Relaxed structures: SiSe2

In SiSe2, every Si atom was replaced by Ti, Ge or Sn. Each began in the structure of SiSe2, and the atoms and the lattice relaxed within its symmetry.

SiSe2 (C2/c), unstable to distortion according to a learned potential, relaxed in r2SCAN (VASP):
{"group": "C2/c", "cell": {"a": 9.259, "b": 16.514, "c": 9.355, "beta": 118.76}, "sites": [["Se", "4c", 0.25, 0.25, 0], ["Se", "4e", 0, 0.3465, 0.25], ["Se", "8f", 0.0814, 0.1007, 0.6164], ["Se", "8f", 0.1516, 0.4515, 0.9713], ["Se", "8f", 0.2437, 0.3295, 0.6595], ["Si", "8f", 0.1793, 0.1317, 0.08], ["Si", "8f", 0.2162, 0.4174, 0.4549]]}

GeSe2 (C2/c), unstable to distortion according to a learned potential, relaxed in r2SCAN (VASP):
{"group": "C2/c", "cell": {"a": 9.485, "b": 16.914, "c": 9.547, "beta": 118.32}, "sites": [["Ge", "8f", 0.1763, 0.1295, 0.0789], ["Ge", "8f", 0.2134, 0.4167, 0.453], ["Se", "4c", 0.25, 0.25, 0], ["Se", "4e", 0, 0.3415, 0.25], ["Se", "8f", 0.0833, 0.0971, 0.6252], ["Se", "8f", 0.147, 0.451, 0.9747], ["Se", "8f", 0.2398, 0.3264, 0.6576]]}

GeSe2 (C2/c), unstable to distortion according to a learned potential, relaxed in PBEsol (VASP):
{"group": "C2/c", "cell": {"a": 9.393, "b": 16.675, "c": 9.339, "beta": 117.75}, "sites": [["Ge", "8f", 0.1715, 0.1266, 0.5746], ["Ge", "8f", 0.2108, 0.4152, 0.9499], ["Se", "4d", 0.25, 0.25, 0.5], ["Se", "4e", 0, 0.3352, 0.75], ["Se", "8f", 0.0867, 0.0913, 0.138], ["Se", "8f", 0.1417, 0.4508, 0.4784], ["Se", "8f", 0.2374, 0.3234, 0.1582]]}

SnSe2 (C2/c), unstable to distortion according to a learned potential, relaxed in r2SCAN (VASP):
{"group": "C2/c", "cell": {"a": 9.956, "b": 17.987, "c": 10.004, "beta": 117.74}, "sites": [["Se", "4c", 0.25, 0.25, 0], ["Se", "4e", 0, 0.3373, 0.25], ["Se", "8f", 0.084, 0.0898, 0.636], ["Se", "8f", 0.1372, 0.4513, 0.9736], ["Se", "8f", 0.2447, 0.1758, 0.3378], ["Sn", "8f", 0.1749, 0.1287, 0.0737], ["Sn", "8f", 0.2106, 0.4161, 0.4504]]}

SnSe2 (C2/c), unstable to distortion according to a learned potential, relaxed in PBEsol (VASP):
{"group": "C2/c", "cell": {"a": 9.865, "b": 17.649, "c": 9.725, "beta": 117.16}, "sites": [["Se", "4d", 0.25, 0.25, 0.5], ["Se", "4e", 0, 0.3294, 0.75], ["Se", "8f", 0.0913, 0.0821, 0.1535], ["Se", "8f", 0.1326, 0.4517, 0.4807], ["Se", "8f", 0.2429, 0.179, 0.8333], ["Sn", "8f", 0.1671, 0.1243, 0.565], ["Sn", "8f", 0.2076, 0.4139, 0.9474]]}

GeSe2 (C2/c), held on the lattice of SiSe2, relaxed in r2SCAN (VASP):
{"group": "C2/c", "cell": {"a": 9.258, "b": 16.517, "c": 9.356, "beta": 118.78}, "sites": [["Ge", "8f", 0.176, 0.1276, 0.0782], ["Ge", "8f", 0.2118, 0.4163, 0.4514], ["Se", "4c", 0.25, 0.25, 0], ["Se", "4e", 0, 0.3359, 0.25], ["Se", "8f", 0.0861, 0.0926, 0.634], ["Se", "8f", 0.1373, 0.4504, 0.9723], ["Se", "8f", 0.2401, 0.3239, 0.6572]]}

GeSe2 (C2/c), held on the lattice of SiSe2, relaxed in PBEsol (VASP):
{"group": "C2/c", "cell": {"a": 9.16, "b": 16.383, "c": 9.249, "beta": 118.38}, "sites": [["Ge", "8f", 0.1707, 0.1247, 0.0744], ["Ge", "8f", 0.2086, 0.4154, 0.4487], ["Se", "4c", 0.25, 0.25, 0], ["Se", "4e", 0, 0.3301, 0.25], ["Se", "8f", 0.0909, 0.0871, 0.6463], ["Se", "8f", 0.1314, 0.4498, 0.9743], ["Se", "8f", 0.2375, 0.3221, 0.6578]]}
